Computed properties of AsRuO3 (R3m)

This crystal was derived from BiRuO3 (R3m; itself made from BiFeO3 by substitution) by replacing Bi by La, then replacing La by As.

Structure relaxed by LDA in the program Quantum ESPRESSO. Relaxed separately: the machine-learned potential PET-OMat-S.

Computing times, on virtual CPUs of a shared server
Method | k-points | One run
LDA (Quantum ESPRESSO) | 9×9×9 | 70 s on 2 CPUs
PET-OMat-S | n/a | under 1 s on 1 CPU
One run is the wall time to compute the 5-atom cell from scratch, at fixed geometry with those k-points, plus any analysis of its bands, orbitals and charges, which differs between methods.

A machine-learned potential finds that this structure, once disturbed, distorts and gains at least 7 meV per atom. The density of states is a broadened average over interpolated bands, and can be 20% or more from the value at the Fermi level itself.

Trigonal, R3m (No. 160, hexagonal axes), with a = 5.533 Å, c = 7.047 Å
O 9b (0.3658, 0.1829, 0.072)
Ru 3a (0, 0, 0.942)
As 3a (0, 0, 0.569)

At 0 K, PET-OMat-S finds it unstable, with imaginary vibration in a supercell of 40 atoms (down to 81i cm⁻¹).

Property | LDA | PET-OMat-S
Formation energy (eV/atom) | −1.026 | n/a
Volume per atom (Å³) | 12.45 | 13.56
Bulk modulus (GPa) | n/a | 101
Density of states at E_F (states/eV per atom) | 0.61 | n/a

It has no band gap in LDA, and the states at the Fermi level are mainly Ru d and O p.